Relaxed structures: Ta2Pt3S2Se8

Sheets with different numbers of layers were taken from layered Ta2Pt3S2Se8, stacked as in the bulk. Each sheet stands free in vacuum, and its atoms and in-plane lattice relaxed.

Ta2Pt3S2Se8 (C2/m), relaxed in rVV10:
{"group": "C2/m", "cell": {"a": 22.564, "b": 3.652, "c": 8.433, "beta": 107.24}, "sites": [["Pt", "2d", 0, 0.5, 0.5], ["Pt", "4i", 0.0985, 0, 0.2917], ["S", "4i", 0.1067, 0.5, 0.4889], ["Se", "4i", 0.0163, 0, 0.7197], ["Se", "4i", 0.0868, 0.5, 0.0733], ["Se", "4i", 0.1726, 0, 0.8408], ["Se", "4i", 0.215, 0, 0.3121], ["Ta", "4i", 0.2066, 0.5, 0.0764]]}

A sheet of Ta2Pt3S2Se8 (C2/m), 1 layer, relaxed in r2SCAN+D3(BJ):
15
Lattice="15.663 -0.0087 0 -0.407 3.5562 0 0 0 16.577" pbc="T T F"
Se 11.037 3.065 6.548
Se 14.315 1.638 6.841
Se 2.017 0.231 6.864
Se 8.155 0.933 6.918
S 4.88 2.36 7.14
Ta 12.073 1.382 8.229
Pt 15.182 3.539 8.222
Pt 2.808 2.123 8.289
Ta 9.207 2.855 8.348
Pt 6.098 0.698 8.355
S 0.737 1.886 9.437
Se 4.007 0.459 9.713
Se 6.964 2.598 9.736
Se 13.125 3.304 9.659
Se 10.242 1.172 10.029

A sheet of Ta2Pt3S2Se8 (C2/m), 1 layer, relaxed in rVV10:
15
Lattice="15.9254 -0.0076 0 -0.4135 3.6133 0 0 0 16.577" pbc="T T F"
Se 11.224 3.115 6.511
Se 2.049 0.234 6.828
Se 14.533 1.663 6.811
Se 8.308 0.951 6.897
S 4.964 2.398 7.124
Ta 12.26 1.403 8.226
Pt 15.428 3.596 8.219
Pt 2.855 2.157 8.289
Pt 6.208 0.711 8.358
Ta 9.376 2.903 8.351
S 0.747 1.916 9.453
Se 4.076 0.466 9.749
Se 13.328 3.356 9.68
Se 7.103 2.643 9.766
Se 10.412 1.192 10.066

A sheet of Ta2Pt3S2Se8 (C2/m), 2 layers, relaxed in r2SCAN+D3(BJ):
30
Lattice="15.6978 -0.0053 0 -0.4071 3.5572 0 0 0 22.2678" pbc="T T F"
Se 11.051 3.067 6.49
Se 14.335 1.641 6.821
Se 1.997 0.229 6.863
Se 8.162 0.934 6.883
S 4.86 2.358 7.123
Ta 12.074 1.382 8.191
Pt 15.191 3.541 8.213
Pt 6.104 0.699 8.323
Pt 2.796 2.122 8.288
Ta 9.237 2.859 8.309
S 0.71 1.883 9.424
Se 13.117 3.303 9.621
Se 4.009 0.459 9.688
Se 6.991 2.602 9.671
Se 10.255 1.174 9.985
Se 1.819 0.208 12.283
Se 8.065 0.923 12.58
Se 14.248 1.631 12.647
Se 4.676 2.337 12.597
S 10.957 3.056 12.844
Pt 5.97 0.683 13.945
Ta 2.43 2.08 13.959
Pt 8.871 2.817 13.979
Ta 0 0 14.077
Pt 12.174 1.393 14.055
S 6.807 2.581 15.144
Se 3.912 0.448 15.385
Se 10.077 1.153 15.405
Se 13.03 3.293 15.446
Se 0.615 1.872 15.778

A sheet of Ta2Pt3S2Se8 (C2/m), 2 layers, relaxed in rVV10:
30
Lattice="15.9822 -0.0033 0 -0.414 3.6175 0 0 0 22.2678" pbc="T T F"
Se 11.26 3.121 6.448
Se 2.027 0.232 6.832
Se 14.574 1.668 6.795
Se 8.328 0.953 6.859
S 4.948 2.399 7.111
Ta 12.281 1.406 8.188
Pt 15.456 3.601 8.215
Pt 6.224 0.712 8.33
Pt 2.845 2.158 8.294
Ta 9.424 2.911 8.304
S 0.719 1.915 9.447
Se 13.334 3.358 9.648
Se 4.085 0.468 9.727
Se 7.144 2.65 9.699
Se 10.439 1.195 10.016
Se 1.854 0.212 12.251
Se 8.208 0.939 12.541
Se 14.527 1.663 12.62
Se 4.735 2.374 12.569
S 11.16 3.11 12.821
Pt 6.069 0.695 13.938
Ta 2.455 2.113 13.964
Pt 9.034 2.866 13.974
Ta 0.012 0.001 14.08
Pt 12.405 1.42 14.052
S 6.931 2.626 15.156
Se 3.965 0.454 15.409
Se 10.266 1.175 15.435
Se 13.287 3.353 15.473
Se 0.619 1.903 15.82
